Relaxed structures from a DFT study of Cd on Ga's site in GaN (P63mc)

They can include metastable forms and reference structures, such as a clean host or a free molecule. Learned potentials proposed many of the starting structures, and made any amorphous part.

A periodic cell (CdGa35N36, net moment 1 μB), relaxed in DD-RSH-CAM:
72
Lattice="9.5516 0 0 4.7758 8.2719 0 0 0 10.3689" pbc="T T T"
Ga 6.341 1.88 0.025
Cd 9.607 1.872 0.033
Ga 12.751 7.302 0.022
N 3.183 1.833 1.948
N 4.777 4.593 1.945
N 11.141 4.593 1.948
N 9.556 7.353 1.942
N 6.373 1.837 1.963
N 7.965 4.595 1.953
N 6.372 7.354 1.953
N 12.739 7.355 1.962
N 9.546 1.833 2.182
Ga 1.601 0.909 2.633
Ga 4.775 0.914 2.588
Ga 7.953 0.912 2.648
Ga 3.183 3.675 2.581
Ga 6.373 3.683 2.59
Ga 9.55 3.686 2.633
Ga 4.785 6.431 2.588
Ga 7.965 6.434 2.584
Ga 11.142 6.43 2.587
N 4.783 0.921 4.538
N 3.194 3.681 4.531
N 6.372 3.68 4.538
N 4.783 6.433 4.537
N 7.971 6.438 4.533
N 11.15 6.436 4.537
N 1.615 0.913 4.582
N 7.951 0.912 4.595
N 9.559 3.698 4.582
Ga 3.2 1.847 5.177
Ga 6.362 1.847 5.18
Ga 9.563 1.844 5.173
Ga 4.781 4.597 5.177
Ga 7.959 4.607 5.178
Ga 11.16 4.602 5.178
Ga 6.378 7.343 5.177
Ga 12.741 7.34 5.18
Ga 9.558 7.354 5.174
N 3.2 1.846 7.12
N 6.356 1.847 7.128
N 9.558 1.839 7.149
N 4.777 4.592 7.133
N 7.945 4.602 7.117
N 11.162 4.6 7.12
N 6.37 7.331 7.116
N 12.739 7.332 7.127
N 9.555 7.35 7.131
Ga 1.62 0.899 7.733
Ga 7.95 0.908 7.695
Ga 9.552 3.707 7.741
Ga 4.775 0.917 7.763
Ga 3.187 3.675 7.769
Ga 6.371 3.683 7.768
Ga 4.785 6.429 7.767
Ga 7.961 6.431 7.774
Ga 11.144 6.427 7.768
N 1.761 0.813 9.64
N 7.77 0.805 9.636
N 9.548 3.872 9.643
N 4.803 0.917 9.721
N 3.19 3.678 9.728
N 6.378 3.689 9.727
N 4.792 6.436 9.726
N 7.973 6.441 9.722
N 11.157 6.452 9.723
Ga 3.206 1.841 10.366
Ga 4.78 4.598 10.364
Ga 7.969 4.628 10.365
Ga 11.151 4.614 10.362
Ga 6.399 7.337 10.366
Ga 9.554 7.348 10.36
